Orthorhombic Ho2YMn2Si3 from first principles

The starting structure is that of Y3Co2Si3 (Cmcm), with the Y on one of its sites replaced by Ho, and Co replaced by Mn.

Method
VASP relaxed the atoms and the lattice in PBE, with PBE PAW potentials (Si, Mn_pv, Y_sv, Ho_3), a 520 eV cutoff, Gaussian smearing of 0.1 eV and 7×7×2 k-points along the computed cell's own vectors. The spins are collinear and spin–orbit coupling is left out, so no moment has an orbital part. An atom's moment is the part within a sphere round it, so the atoms' moments needn't add up to the cell's. In a test, such moments on V to Ni lay typically 0.2 to 0.4 μB from measured ordered moments. In a test, a search of spin orders like the one below ended with antiparallel spins for three in four known antiferromagnets, and with parallel ones for seven in eight ferromagnets.

Computing times, on virtual CPUs of a shared server
Method | k-points | Work | Runs | Total CPU time
PBE (VASP) | 7×7×2 | 1 cell of 16 atoms, relaxed | 9 | 6.6 h
A total includes any relaxation, mostly from another method's geometry, and further runs for band edges, spin states, other properties or references, whose cells and meshes can differ.

The 4f electrons of Ho are frozen in the core, as in Ho³⁺, so no computed moment includes theirs. By Hund's rules the free ion has 10 μB, from spin and orbit together, and a crystal's field can lower that. The PBE formation energy is against the pure elements, each relaxed by the same method, and has no fitted corrections. In a test on known compounds, such values lay typically 0.05 eV per atom from measured enthalpies, and over 0.18 in one case of ten. It doesn't show whether the crystal is stable against other compounds.

Structure
The crystal is orthorhombic (Cmcm). Its 16-atom cell in fractional coordinates:
a, b, c = 5.739, 5.739, 13.746 Å; α, β, γ = 90°, 90°, 137.73°
Si 0.3309 0.6691 0.75
Si 0.6691 0.3309 0.25
Si 0.6119 0.3881 0.5382
Si 0.3881 0.6119 0.4618
Si 0.3881 0.6119 0.0382
Si 0.6119 0.3881 0.9618
Mn 0.7832 0.2168 0.0816
Mn 0.2168 0.7832 0.9184
Mn 0.2168 0.7832 0.5816
Mn 0.7832 0.2168 0.4184
Y 0.6393 0.3607 0.75
Y 0.3607 0.6393 0.25
Ho 0.925 0.075 0.6146
Ho 0.075 0.925 0.3854
Ho 0.075 0.925 0.1146
Ho 0.925 0.075 0.8854

Spin moments in μB, without the 4f electrons of Ho, in the same order of atoms:
PBE: 0.00 0.00 0.00 0.00 0.00 0.00 2.71 −2.71 2.71 −2.71 0.00 0.00 −0.06 0.06 −0.06 0.06

Results
Property | Method and value
Net spin moment of the 16-atom cell, without the 4f electrons of Ho | PBE gives 0.00 μB
Formation energy | PBE gives −0.640 eV/atom
Volume | PBE gives 19.03 Å³ per atom

In PBE the state given has antiparallel spins that cancel, and no gap or one of under 0.1 eV. Its spins started with sizes of 4 μB on Mn. The crystal was first relaxed from a start with parallel spins, and two other patterns of signs were then tried at that geometry. The lower lay 29 meV per atom of Mn below the first state, so it was relaxed in its turn and is the one given. The first had parallel spins, with a net moment of 8.32 μB for this cell. An order that wasn't tried may lie lower. The relaxation kept the symmetry of the atoms and their starting spins. Any distortions of under 0.02 Å were then averaged out.